Computed properties of Ca3Ga2O6 (R-3c)

This crystal was modelled from Sr3B2O6 (R-3c) by replacing B by Ga, then replacing Sr by Ca.

We optimised the atoms and lattice with plane-wave HSE06 in VASP, keeping the symmetry. We then ran r2SCAN+rVV10 (VASP) on the result. For comparison we relaxed it with r2SCAN (VASP) and the machine-learned potential SevenNet-0+D3(BJ).

Computing times, on virtual CPUs of a shared Intel Xeon server
Method | k-points | One run
HSE06 (VASP) | 2×2×2 | 5.3 min on 16 CPUs
r2SCAN (VASP) | 3×3×3 | 4.4 min on 2 CPUs
r2SCAN+rVV10 (VASP) | 3×3×3 | 6.2 min on 2 CPUs
SevenNet-0+D3(BJ) | n/a | under 1 s on 1 CPU
One run is the wall time to compute the 22-atom cell from scratch, at fixed geometry with those k-points, plus any analysis of its bands, orbitals and charges, which differs between methods. Semilocal runs correct the energies, forces and stresses of HSE06 (VASP) for a coarse k-mesh, and a single run's time leaves them out.

The HSE06 k-mesh is coarse, which can put its gap about 0.1 eV off.

data_Ca3Ga2O6
_symmetry_space_group_name_H-M 'R-3c'
_symmetry_Int_Tables_number 167
_cell_length_a 9.535
_cell_length_b 9.535
_cell_length_c 11.688
_cell_angle_alpha 90
_cell_angle_beta 90
_cell_angle_gamma 120
loop_
_atom_site_label
_atom_site_fract_x
_atom_site_fract_y
_atom_site_fract_z
Ga1 0 0 0.1187
O1 0.1993 0.0335 0.1095
Ca1 0 0.3508 0.25

Ca has 6 O at 2.31 to 2.63 Å; Ga has 3 O at 1.77 Å.

At 0 K, SevenNet-0+D3(BJ) finds no imaginary vibration at the zone centre.

Property | Method and value
Band gap (eV) | HSE06 gives 3.88, r2SCAN gives 2.69, r2SCAN+rVV10 gives 2.81
Formation energy (eV/atom) | HSE06 gives −2.371, r2SCAN gives −2.534, SevenNet-0+D3(BJ) gives −2.431
Volume per atom (Å³) | HSE06 gives 13.94, r2SCAN gives 13.71, SevenNet-0+D3(BJ) gives 13.70
Bulk modulus (GPa) | SevenNet-0+D3(BJ) gives 68
Harmonic-mean electron mass (m_e) | r2SCAN gives 0.513